Relaxed structures: CdZnSeTe

In CdZnSeTe, every Cd atom was replaced by Hg or Pb. Each began in the structure of CdZnSeTe, and the atoms and the lattice relaxed within its symmetry.

HgZnSeTe (R3m), held on the lattice of CdZnSeTe, relaxed in PBE (VASP):
{"group": "R3m", "cell": {"a": 4.359, "c": 21.682}, "sites": [["Hg", "3a", 0, 0, 0.5074], ["Se", "3a", 0, 0, 0.6306], ["Te", "3a", 0, 0, 0.1174], ["Zn", "3a", 0, 0, 0.9946]]}
